Relaxed structures: Y4PtAl3

In Y4PtAl3, one Pt atom in 4 was replaced by Cu, Ga or Ir. All runs used one cell of 32 atoms, in which the atoms and the lattice relaxed.

Y4PtAl3 (Pmm2), relaxed in vdW-DF3-opt1 (Quantum ESPRESSO):
{"group": "Pmm2", "cell": {"a": 3.8, "b": 4.396, "c": 11.209}, "sites": [["Al", "1b", 0, 0.5, 0.4092], ["Al", "1c", 0.5, 0, 0.7709], ["Al", "1d", 0.5, 0.5, 0.9099], ["Pt", "1a", 0, 0, 0.2674], ["Y", "1a", 0, 0, 0.0016], ["Y", "1b", 0, 0.5, 0.6836], ["Y", "1c", 0.5, 0, 0.4724], ["Y", "1d", 0.5, 0.5, 0.1962]]}

Y4PtAl3 (Pmm2), relaxed in r2SCAN+SOC (our DFT code):
{"group": "Pmm2", "cell": {"a": 3.896, "b": 4.402, "c": 11.269}, "sites": [["Al", "1b", 0, 0.5, 0.4071], ["Al", "1c", 0.5, 0, 0.7718], ["Al", "1d", 0.5, 0.5, 0.9094], ["Pt", "1a", 0, 0, 0.2691], ["Y", "1a", 0, 0, 0.0004], ["Y", "1b", 0, 0.5, 0.686], ["Y", "1c", 0.5, 0, 0.4701], ["Y", "1d", 0.5, 0.5, 0.1974]]}

Y4PtAl3 (Pmm2), relaxed in HSE06 (our DFT code):
{"group": "Pmm2", "cell": {"a": 3.858, "b": 4.427, "c": 11.31}, "sites": [["Al", "1b", 0, 0.5, 0.4083], ["Al", "1c", 0.5, 0, 0.772], ["Al", "1d", 0.5, 0.5, 0.9093], ["Pt", "1a", 0, 0, 0.2689], ["Y", "1a", 0, 0, 0.0005], ["Y", "1b", 0, 0.5, 0.6859], ["Y", "1c", 0.5, 0, 0.4691], ["Y", "1d", 0.5, 0.5, 0.1972]]}

Cu substituting for Pt in Y4PtAl3 (Pmm2), 1 in 4, relaxed in r2SCAN (our DFT code):
{"group": "Fmm2", "cell": {"a": 8.81, "b": 15.503, "c": 22.644}, "sites": [["Al", "8b", 0.25, 0.25, 0.2954], ["Al", "8c", 0, 0.1239, 0.6145], ["Al", "8c", 0, 0.1254, 0.1136], ["Al", "8d", 0.2472, 0, 0.2966], ["Al", "16e", 0.2495, 0.1243, 0.0454], ["Cu", "4a", 0, 0, 0.3634], ["Pt", "4a", 0, 0, 0.8661], ["Pt", "8c", 0, 0.2483, 0.3663], ["Y", "4a", 0, 0, 0.5015], ["Y", "4a", 0, 0, 0.9999], ["Y", "8b", 0.25, 0.25, 0.1567], ["Y", "8c", 0, 0.1243, 0.765], ["Y", "8c", 0, 0.1256, 0.2633], ["Y", "8c", 0, 0.2484, 0.5005], ["Y", "8d", 0.2483, 0, 0.1577], ["Y", "16e", 0.2445, 0.127, 0.9014]]}

Cu substituting for Pt in Y4PtAl3 (Pmm2), 1 in 4, relaxed in PBEsol (our DFT code):
{"group": "Fmm2", "cell": {"a": 8.8, "b": 15.064, "c": 22.512}, "sites": [["Al", "8b", 0.25, 0.25, 0.2959], ["Al", "8c", 0, 0.124, 0.6145], ["Al", "8c", 0, 0.1255, 0.1136], ["Al", "8d", 0.2469, 0, 0.2968], ["Al", "16e", 0.2497, 0.1243, 0.0455], ["Cu", "4a", 0, 0, 0.3634], ["Pt", "4a", 0, 0, 0.8657], ["Pt", "8c", 0, 0.2481, 0.3658], ["Y", "4a", 0, 0, 0.5001], ["Y", "4a", 0, 0, 0.9989], ["Y", "8b", 0.25, 0.25, 0.1581], ["Y", "8c", 0, 0.1243, 0.7641], ["Y", "8c", 0, 0.1256, 0.2621], ["Y", "8c", 0, 0.2486, 0.4992], ["Y", "8d", 0.2486, 0, 0.159], ["Y", "16e", 0.2445, 0.1266, 0.9023]]}

Cu substituting for Pt in Y4PtAl3 (Pmm2), 1 in 4, relaxed in vdW-DF3-opt1 (Quantum ESPRESSO):
{"group": "Fmm2", "cell": {"a": 8.785, "b": 15.142, "c": 22.475}, "sites": [["Al", "8b", 0.25, 0.25, 0.295], ["Al", "8c", 0, 0.1238, 0.6149], ["Al", "8c", 0, 0.1253, 0.114], ["Al", "8d", 0.2467, 0, 0.2962], ["Al", "16e", 0.2497, 0.1241, 0.0451], ["Cu", "4a", 0, 0, 0.3641], ["Pt", "4a", 0, 0, 0.8663], ["Pt", "8c", 0, 0.2483, 0.3666], ["Y", "4a", 0, 0, 0.5001], ["Y", "4a", 0, 0, 0.9991], ["Y", "8b", 0.25, 0.25, 0.1578], ["Y", "8c", 0, 0.1242, 0.7641], ["Y", "8c", 0, 0.1255, 0.2622], ["Y", "8c", 0, 0.2487, 0.4996], ["Y", "8d", 0.2485, 0, 0.1588], ["Y", "16e", 0.2453, 0.1265, 0.9022]]}

Cu substituting for Pt in Y4PtAl3 (Pmm2), 1 in 4, relaxed in r2SCAN+SOC (our DFT code):
{"group": "Fmm2", "cell": {"a": 8.799, "b": 15.532, "c": 22.62}, "sites": [["Al", "8b", 0.25, 0.25, 0.2959], ["Al", "8c", 0, 0.1239, 0.6146], ["Al", "8c", 0, 0.1257, 0.1136], ["Al", "8d", 0.2477, 0, 0.2968], ["Al", "16e", 0.2495, 0.1245, 0.0454], ["Cu", "4a", 0, 0, 0.3634], ["Pt", "4a", 0, 0, 0.8659], ["Pt", "8c", 0, 0.2482, 0.3659], ["Y", "4a", 0, 0, 0.5016], ["Y", "4a", 0, 0, 0], ["Y", "8b", 0.25, 0.25, 0.1567], ["Y", "8c", 0, 0.1244, 0.7651], ["Y", "8c", 0, 0.1256, 0.2635], ["Y", "8c", 0, 0.2482, 0.5002], ["Y", "8d", 0.248, 0, 0.1575], ["Y", "16e", 0.244, 0.127, 0.9014]]}

Cu substituting for Pt in Y4PtAl3 (Pmm2), 1 in 4, relaxed in HSE06 (our DFT code):
{"group": "Fmm2", "cell": {"a": 8.837, "b": 15.422, "c": 22.713}, "sites": [["Al", "8b", 0.25, 0.25, 0.2953], ["Al", "8c", 0, 0.1243, 0.6146], ["Al", "8c", 0, 0.1261, 0.1136], ["Al", "8d", 0.2483, 0, 0.2957], ["Al", "16e", 0.2492, 0.1247, 0.0455], ["Cu", "4a", 0, 0, 0.364], ["Pt", "4a", 0, 0, 0.866], ["Pt", "8c", 0, 0.248, 0.3661], ["Y", "4a", 0, 0, 0.0002], ["Y", "4a", 0, 0, 0.5028], ["Y", "8b", 0.25, 0.25, 0.1569], ["Y", "8c", 0, 0.1246, 0.7654], ["Y", "8c", 0, 0.1258, 0.2636], ["Y", "8c", 0, 0.248, 0.5002], ["Y", "8d", 0.248, 0, 0.1573], ["Y", "16e", 0.2428, 0.1273, 0.9013]]}

Ga substituting for Pt in Y4PtAl3 (Pmm2), 1 in 4, relaxed in r2SCAN (our DFT code):
{"group": "Fmm2", "cell": {"a": 8.758, "b": 15.685, "c": 22.656}, "sites": [["Al", "8b", 0.25, 0.25, 0.2945], ["Al", "8c", 0, 0.1219, 0.6157], ["Al", "8c", 0, 0.1244, 0.1132], ["Al", "8d", 0.2449, 0, 0.2974], ["Al", "16e", 0.2497, 0.1226, 0.0455], ["Ga", "4a", 0, 0, 0.3685], ["Pt", "4a", 0, 0, 0.8647], ["Pt", "8c", 0, 0.2478, 0.3663], ["Y", "4a", 0, 0, 0.5031], ["Y", "4a", 0, 0, 0.9993], ["Y", "8b", 0.25, 0.25, 0.1546], ["Y", "8c", 0, 0.1247, 0.7648], ["Y", "8c", 0, 0.1272, 0.2604], ["Y", "8c", 0, 0.2481, 0.5027], ["Y", "8d", 0.2458, 0, 0.158], ["Y", "16e", 0.2401, 0.1296, 0.9012]]}

Ga substituting for Pt in Y4PtAl3 (Pmm2), 1 in 4, relaxed in PBEsol (our DFT code):
{"group": "Fmm2", "cell": {"a": 8.778, "b": 15.137, "c": 22.578}, "sites": [["Al", "8b", 0.25, 0.25, 0.2954], ["Al", "8c", 0, 0.123, 0.615], ["Al", "8c", 0, 0.1242, 0.1134], ["Al", "8d", 0.2452, 0, 0.2968], ["Al", "16e", 0.2495, 0.1231, 0.0456], ["Ga", "4a", 0, 0, 0.3685], ["Pt", "4a", 0, 0, 0.8648], ["Pt", "8c", 0, 0.246, 0.3658], ["Y", "4a", 0, 0, 0.5015], ["Y", "4a", 0, 0, 0.9989], ["Y", "8b", 0.25, 0.25, 0.1568], ["Y", "8c", 0, 0.1248, 0.764], ["Y", "8c", 0, 0.1272, 0.259], ["Y", "8c", 0, 0.2479, 0.5006], ["Y", "8d", 0.2485, 0, 0.1593], ["Y", "16e", 0.2382, 0.1286, 0.9023]]}

Ga substituting for Pt in Y4PtAl3 (Pmm2), 1 in 4, relaxed in vdW-DF3-opt1 (Quantum ESPRESSO):
{"group": "Fmm2", "cell": {"a": 8.757, "b": 15.244, "c": 22.53}, "sites": [["Al", "8b", 0.25, 0.25, 0.2944], ["Al", "8c", 0, 0.1227, 0.6156], ["Al", "8c", 0, 0.1242, 0.1137], ["Al", "8d", 0.2445, 0, 0.2964], ["Al", "16e", 0.2495, 0.123, 0.0453], ["Ga", "4a", 0, 0, 0.369], ["Pt", "4a", 0, 0, 0.8654], ["Pt", "8c", 0, 0.2465, 0.3667], ["Y", "4a", 0, 0, 0.5019], ["Y", "4a", 0, 0, 0.999], ["Y", "8b", 0.25, 0.25, 0.1563], ["Y", "8c", 0, 0.1246, 0.764], ["Y", "8c", 0, 0.1272, 0.2591], ["Y", "8c", 0, 0.248, 0.5011], ["Y", "8d", 0.248, 0, 0.1591], ["Y", "16e", 0.2391, 0.1288, 0.9021]]}

Ga substituting for Pt in Y4PtAl3 (Pmm2), 1 in 4, relaxed in r2SCAN+SOC (our DFT code):
{"group": "Fmm2", "cell": {"a": 8.746, "b": 15.729, "c": 22.622}, "sites": [["Al", "8b", 0.25, 0.25, 0.2949], ["Al", "8c", 0, 0.122, 0.6158], ["Al", "8c", 0, 0.1247, 0.1132], ["Al", "8d", 0.2453, 0, 0.2975], ["Al", "16e", 0.2496, 0.1229, 0.0454], ["Ga", "4a", 0, 0, 0.3685], ["Pt", "4a", 0, 0, 0.8646], ["Pt", "8c", 0, 0.2479, 0.3658], ["Y", "4a", 0, 0, 0.5033], ["Y", "4a", 0, 0, 0.9994], ["Y", "8b", 0.25, 0.25, 0.1547], ["Y", "8c", 0, 0.1248, 0.7649], ["Y", "8c", 0, 0.1272, 0.2607], ["Y", "8c", 0, 0.248, 0.5024], ["Y", "8d", 0.2454, 0, 0.1577], ["Y", "16e", 0.2398, 0.1296, 0.9012]]}

Ga substituting for Pt in Y4PtAl3 (Pmm2), 1 in 4, relaxed in HSE06 (our DFT code):
{"group": "Fmm2", "cell": {"a": 8.801, "b": 15.555, "c": 22.711}, "sites": [["Al", "8b", 0.25, 0.25, 0.2947], ["Al", "8c", 0, 0.1214, 0.6158], ["Al", "8c", 0, 0.1247, 0.1131], ["Al", "8d", 0.2451, 0, 0.2968], ["Al", "16e", 0.2495, 0.1224, 0.0456], ["Ga", "4a", 0, 0, 0.3684], ["Pt", "4a", 0, 0, 0.864], ["Pt", "8c", 0, 0.2472, 0.3659], ["Y", "4a", 0, 0, 0.5031], ["Y", "4a", 0, 0, 0.9993], ["Y", "8b", 0.25, 0.25, 0.1547], ["Y", "8c", 0, 0.1255, 0.7653], ["Y", "8c", 0, 0.1275, 0.2606], ["Y", "8c", 0, 0.2478, 0.5025], ["Y", "8d", 0.2448, 0, 0.158], ["Y", "16e", 0.2387, 0.1298, 0.9013]]}

Ir substituting for Pt in Y4PtAl3 (Pmm2), 1 in 4, relaxed in r2SCAN (our DFT code):
{"group": "Fmm2", "cell": {"a": 8.798, "b": 15.611, "c": 22.492}, "sites": [["Al", "8b", 0.25, 0.25, 0.2956], ["Al", "8c", 0, 0.1227, 0.1145], ["Al", "8c", 0, 0.1243, 0.614], ["Al", "8d", 0.2492, 0, 0.298], ["Al", "16e", 0.2497, 0.1234, 0.5454], ["Ir", "4a", 0, 0, 0.3628], ["Pt", "4a", 0, 0, 0.8643], ["Pt", "8c", 0, 0.249, 0.8661], ["Y", "4a", 0, 0, 0.4982], ["Y", "4a", 0, 0, 0.9984], ["Y", "8b", 0.25, 0.25, 0.1563], ["Y", "8c", 0, 0.1248, 0.2654], ["Y", "8c", 0, 0.1252, 0.7646], ["Y", "8c", 0, 0.2487, 0.0009], ["Y", "8d", 0.2481, 0, 0.6581], ["Y", "16e", 0.2446, 0.1255, 0.4012]]}

Ir substituting for Pt in Y4PtAl3 (Pmm2), 1 in 4, relaxed in PBEsol (our DFT code):
{"group": "Fmm2", "cell": {"a": 8.799, "b": 15.147, "c": 22.385}, "sites": [["Al", "8b", 0.25, 0.25, 0.2962], ["Al", "8c", 0, 0.1235, 0.1144], ["Al", "8c", 0, 0.1251, 0.6139], ["Al", "8d", 0.2498, 0, 0.2973], ["Al", "16e", 0.2497, 0.1243, 0.5455], ["Ir", "4a", 0, 0, 0.3637], ["Pt", "4a", 0, 0, 0.8649], ["Pt", "8c", 0, 0.2488, 0.8654], ["Y", "4a", 0, 0, 0.4975], ["Y", "4a", 0, 0, 0.9979], ["Y", "8b", 0.25, 0.25, 0.1582], ["Y", "8c", 0, 0.1244, 0.2649], ["Y", "8c", 0, 0.1249, 0.7637], ["Y", "8c", 0, 0.2486, 0.9991], ["Y", "8d", 0.2482, 0, 0.6589], ["Y", "16e", 0.2444, 0.1245, 0.4019]]}

Ir substituting for Pt in Y4PtAl3 (Pmm2), 1 in 4, relaxed in vdW-DF3-opt1 (Quantum ESPRESSO):
{"group": "Fmm2", "cell": {"a": 8.779, "b": 15.224, "c": 22.364}, "sites": [["Al", "8b", 0.25, 0.25, 0.2954], ["Al", "8c", 0, 0.1234, 0.1149], ["Al", "8c", 0, 0.125, 0.6143], ["Al", "8d", 0.2499, 0, 0.2965], ["Al", "16e", 0.2497, 0.1242, 0.5452], ["Ir", "4a", 0, 0, 0.3644], ["Pt", "4a", 0, 0, 0.8657], ["Pt", "8c", 0, 0.2488, 0.8663], ["Y", "4a", 0, 0, 0.4978], ["Y", "4a", 0, 0, 0.9982], ["Y", "8b", 0.25, 0.25, 0.1579], ["Y", "8c", 0, 0.1244, 0.2647], ["Y", "8c", 0, 0.125, 0.7635], ["Y", "8c", 0, 0.2487, 0.9995], ["Y", "8d", 0.2482, 0, 0.6588], ["Y", "16e", 0.2446, 0.1245, 0.4018]]}

Ir substituting for Pt in Y4PtAl3 (Pmm2), 1 in 4, relaxed in r2SCAN+SOC (our DFT code):
{"group": "Fmm2", "cell": {"a": 8.785, "b": 15.659, "c": 22.451}, "sites": [["Al", "8b", 0.25, 0.25, 0.2962], ["Al", "8c", 0, 0.123, 0.1146], ["Al", "8c", 0, 0.1245, 0.6141], ["Al", "8d", 0.2493, 0, 0.2982], ["Al", "16e", 0.2497, 0.1237, 0.5454], ["Ir", "4a", 0, 0, 0.3627], ["Pt", "4a", 0, 0, 0.8642], ["Pt", "8c", 0, 0.2491, 0.8656], ["Y", "4a", 0, 0, 0.4983], ["Y", "4a", 0, 0, 0.9985], ["Y", "8b", 0.25, 0.25, 0.1564], ["Y", "8c", 0, 0.1247, 0.2656], ["Y", "8c", 0, 0.1252, 0.7648], ["Y", "8c", 0, 0.2488, 0.0007], ["Y", "8d", 0.2482, 0, 0.6577], ["Y", "16e", 0.245, 0.1253, 0.4012]]}

Ir substituting for Pt in Y4PtAl3 (Pmm2), 1 in 4, relaxed in HSE06 (our DFT code):
{"group": "Fmm2", "cell": {"a": 8.867, "b": 15.416, "c": 22.559}, "sites": [["Al", "8b", 0.25, 0.25, 0.2959], ["Al", "8c", 0, 0.123, 0.1142], ["Al", "8c", 0, 0.1245, 0.6138], ["Al", "8d", 0.2488, 0, 0.2976], ["Al", "16e", 0.2496, 0.1234, 0.5455], ["Ir", "4a", 0, 0, 0.3629], ["Pt", "4a", 0, 0, 0.864], ["Pt", "8c", 0, 0.2489, 0.8656], ["Y", "4a", 0, 0, 0.4977], ["Y", "4a", 0, 0, 0.9982], ["Y", "8b", 0.25, 0.25, 0.1566], ["Y", "8c", 0, 0.1245, 0.2663], ["Y", "8c", 0, 0.1247, 0.7654], ["Y", "8c", 0, 0.2487, 0.0002], ["Y", "8d", 0.2484, 0, 0.6579], ["Y", "16e", 0.2442, 0.1246, 0.4014]]}
